Relaxed structures: NaLiFe2F6

In NaLiFe2F6, the spins of the Fe atoms were started parallel, alternating in sign from one plane of Fe to the next, or absent. Indices refer to the conventional cell of the ordered crystal (Amm2). The atoms, the lattice and the sizes of the moments relaxed in each state.

NaLiFe2F6 (Amm2), spins ferromagnetic, unstable to distortion according to a learned potential, relaxed in PBEsol (VASP):
{"group": "Amm2", "cell": {"a": 7.4, "b": 2.833, "c": 10.175}, "sites": [["F", "2a", 0, 0, 0.9256], ["F", "2b", 0.5, 0, 0.0989], ["F", "4c", 0.1875, 0, 0.636], ["F", "4c", 0.326, 0, 0.3577], ["Fe", "4c", 0.2575, 0, 0.998], ["Li", "2b", 0.5, 0, 0.741], ["Na", "2a", 0, 0, 0.2514]]}

NaLiFe2F6 (started in Amm2), spins alternating (100) planes, relaxed in PBEsol (VASP):
{"group": "Cm", "cell": {"a": 10.193, "b": 2.814, "c": 7.415, "beta": 90.04}, "sites": [["F", "2a", 0.0734, 0, 0.9995], ["F", "2a", 0.143, 0.5, 0.6731], ["F", "2a", 0.1434, 0.5, 0.3256], ["F", "2a", 0.3623, 0, 0.812], ["F", "2a", 0.3638, 0, 0.1853], ["F", "2a", 0.4044, 0.5, 0.5], ["Fe", "2a", 0.0014, 0, 0.7435], ["Fe", "2a", 0.0019, 0, 0.2567], ["Li", "2a", 0.2585, 0, 0.5036], ["Na", "2a", 0.2478, 0.5, 0.0006]]}

NaLiFe2F6 (Amm2), no spin, relaxed in PBEsol (VASP):
{"group": "Amm2", "cell": {"a": 7.102, "b": 2.969, "c": 9.454}, "sites": [["F", "2a", 0, 0, 0.9232], ["F", "2b", 0.5, 0, 0.0908], ["F", "4c", 0.2005, 0, 0.6288], ["F", "4c", 0.3112, 0, 0.3717], ["Fe", "4c", 0.2539, 0, 0.0007], ["Li", "2b", 0.5, 0, 0.7341], ["Na", "2a", 0, 0, 0.2495]]}
